Relaxed structures: BaBi2Sc2O7

In BaBi2Sc2O7, every O atom was replaced by S or Se. Each began in the structure of BaBi2Sc2O7, and the atoms and the lattice relaxed within its symmetry.

BaBi2Sc2S7 (R32), unstable to distortion according to a learned potential, relaxed in PBEsol (VASP):
{"group": "R32", "cell": {"a": 6.818, "c": 31.655}, "sites": [["Ba", "3a", 0, 0, 0], ["Bi", "6c", 0, 0, 0.2292], ["S", "3b", 0, 0, 0.5], ["S", "18f", 0.0081, 0.3615, 0.9378], ["Sc", "6c", 0, 0, 0.4251]]}

BaBi2Sc2S7 (R32), unstable to distortion according to a learned potential, relaxed in r2SCAN (VASP):
{"group": "R32", "cell": {"a": 6.885, "c": 31.902}, "sites": [["Ba", "3a", 0, 0, 0], ["Bi", "6c", 0, 0, 0.2287], ["S", "3b", 0, 0, 0.5], ["S", "18f", 0.0099, 0.3639, 0.9369], ["Sc", "6c", 0, 0, 0.4253]]}

BaBi2Sc2Se7 (R32), unstable to distortion according to a learned potential, relaxed in PBEsol (VASP):
{"group": "R32", "cell": {"a": 7.102, "c": 33.493}, "sites": [["Ba", "3a", 0, 0, 0], ["Bi", "6c", 0, 0, 0.2318], ["Sc", "6c", 0, 0, 0.4258], ["Se", "3b", 0, 0, 0.5], ["Se", "18f", 0.0034, 0.3621, 0.9402]]}

BaBi2Sc2Se7 (R32), unstable to distortion according to a learned potential, relaxed in r2SCAN (VASP):
{"group": "R32", "cell": {"a": 7.17, "c": 33.739}, "sites": [["Ba", "3a", 0, 0, 0], ["Bi", "6c", 0, 0, 0.2307], ["Sc", "6c", 0, 0, 0.4261], ["Se", "3b", 0, 0, 0.5], ["Se", "18f", 0.0061, 0.3614, 0.9384]]}
